Trigonal Ag14Mn2O9 from first principles

The starting structure is that of Na14Mn2O9 (P3), with Na replaced by Ag.

Method
VASP relaxed the atoms and the lattice in PBE+U, with PBE PAW potentials (O, Mn_pv, Ag), a 520 eV cutoff, Gaussian smearing of 0.05 eV, U = 3.9 eV on Mn d and 4×4×3 k-points along the computed cell's own vectors. r2SCAN was run once at that geometry, with no U, from the same starting spins. The spins are collinear and spin–orbit coupling is left out, so no moment has an orbital part. An atom's moment is the part within a sphere round it, so the atoms' moments needn't add up to the cell's. In a test, such moments on V to Ni lay typically 0.2 to 0.4 μB from measured ordered moments. In a test, a search of spin orders like the one below ended with antiparallel spins for three in four known antiferromagnets, and with parallel ones for seven in eight ferromagnets.

Computing times, on virtual CPUs of a shared server
Method | k-points | Work | Runs | Total CPU time
PBE+U (VASP) | 4×4×3 | 1 cell of 25 atoms, relaxed | 7 | 4.2 h
r2SCAN (VASP) | 4×4×3 | 1 cell of 25 atoms, fixed geometry | 1 | 61 min
A total includes any relaxation, mostly from another method's geometry, and further runs for band edges, spin states, other properties or references, whose cells and meshes can differ.

The atoms moved far, or the cell changed much in shape, as it relaxed. So its bonds may not be those of the starting structure. In a metal, r2SCAN tends to overstate moments. The PBE+U formation energy is against the pure elements, each relaxed by the same method but with no U on Mn. It includes the fitted corrections of Wang et al. (2021) that the Materials Project uses: −0.687 eV for each O and −1.668 eV for each Mn. In a test on known compounds, such values lay typically 0.05 eV per atom from measured enthalpies, and over 0.18 in one case of ten. It doesn't show whether the crystal is stable against other compounds.

Results
Net spin moment of the 25-atom cell: PBE+U gives 0.09 μB, r2SCAN gives 0.11 μB
Formation energy: PBE+U gives −0.500 eV/atom
Volume: PBE+U gives 16.37 Å³ per atom

In PBE+U the state given has antiparallel spins that cancel, and no gap or one of under 0.1 eV. Its spins started with sizes of 5 μB on Mn. The crystal was first relaxed from a start with parallel spins, and one other pattern of signs was then tried at that geometry. That lay 12 meV per atom of Mn below the first state, so it was relaxed in its turn and is the one given. The first had parallel spins, with a net moment of 9.90 μB for this cell. An order that wasn't tried may lie lower. The relaxation kept the symmetry of the atoms and their starting spins. Any distortions of under 0.02 Å were then averaged out.

Structure
The crystal is trigonal (P3). Its 25-atom cell in POSCAR format:
Ag14Mn2O9
1.0
7.3356 0 0
-3.6678 6.3528 0
0 0 8.7819
O Mn Ag
9 2 14
Direct
0.3333 0.6667 0.0323
0.6667 0.3333 0.9862
0 0 0.0892
0.9022 0.6413 0.6969
0.3587 0.2609 0.6969
0.7391 0.0978 0.6969
0.0501 0.4427 0.3631
0.5573 0.6073 0.3631
0.3927 0.9499 0.3631
0.3333 0.6667 0.2645
0.6667 0.3333 0.743
0 0 0.3418
0 0 0.7956
0.1665 0.3512 0.56
0.6488 0.8153 0.56
0.1847 0.8335 0.56
0.8406 0.5761 0.3693
0.4239 0.2645 0.3693
0.7355 0.1594 0.3693
0.7864 0.6617 0.0529
0.3383 0.1247 0.0529
0.8753 0.2136 0.0529
0.3359 0.4442 0.8736
0.5558 0.8917 0.8736
0.1083 0.6641 0.8736

Spin moments in μB, in the same order of atoms:
PBE+U: −0.02 0.01 0.00 0.02 0.02 0.02 −0.01 −0.01 −0.01 4.53 −4.50 0.01 −0.01 0.00 0.00 0.00 0.00 0.00 0.00 0.00 0.00 0.00 0.00 0.00 0.00
r2SCAN: 0.00 −0.01 0.00 0.02 0.02 0.02 0.00 0.00 0.00 4.37 −4.33 0.01 −0.01 0.00 0.00 0.00 0.01 0.01 0.01 0.00 0.00 0.00 0.00 0.00 0.00